Computed properties of Cu2InAlO4 (R-3m)

The starting structure is that of CuInO2 (R-3m), with 1/2 of the In replaced by Al in one ordered arrangement.

How was it computed?
We optimised the atoms and lattice with plane-wave PBEsol in Quantum ESPRESSO, keeping the symmetry. We then ran local-orbital LDA+U (SIESTA; U = 5 eV on Cu 3d) on the result. For comparison we relaxed it with the machine-learned potential MACE-MPA-0.

Computing times, on virtual CPUs of a shared server
Method | k-points | One run
PBEsol (Quantum ESPRESSO) | 10×10×10 | 2.8 min on 8 CPUs
LDA+U (SIESTA) | 10×10×10 | not given
r2SCAN (VASP) | 10×10×10 | not given
MACE-MPA-0 | n/a | under 1 s on 1 CPU
One run is the wall time to compute the 8-atom cell from scratch, at fixed geometry with those k-points, plus any analysis of its bands, orbitals and charges, which differs between methods.

What does the calculation predict?
Method | Band gap (eV) | Formation energy (eV/atom) | Volume per atom (Å³) | Bulk modulus (GPa)
PBEsol | 0.71 | −1.554 | 11.69 | n/a
LDA+U | 0.97 | n/a | n/a | n/a
MACE-MPA-0 | n/a | −1.644 | 12.27 | 130

In PBEsol the gap is indirect; the valence edge is mainly Cu d; the conduction edge is mainly In s, Cu d and O s.

What is known of its stability?
At 0 K, MACE-MPA-0 finds no imaginary vibration in a supercell of 32 atoms.

Where are the atoms?
The crystal is trigonal (R-3m). Its primitive cell in JSON:
{"lattice_angstrom": [[0.0, 1.5308, -2.6514], [0.0, -3.0616, 0.0], [-11.519, 1.5308, 0.8838]], "species": ["O", "O", "O", "O", "Al", "Cu", "Cu", "In"], "fractional": [[0.2992, 0.5984, 0.8976], [0.7008, 0.4016, 0.1024], [0.8071, 0.6143, 0.4214], [0.1929, 0.3857, 0.5786], [0.5, 0.0, 0.5], [0.7539, 0.5077, 0.2616], [0.2461, 0.4923, 0.7384], [0.0, 0.0, 0.0]]}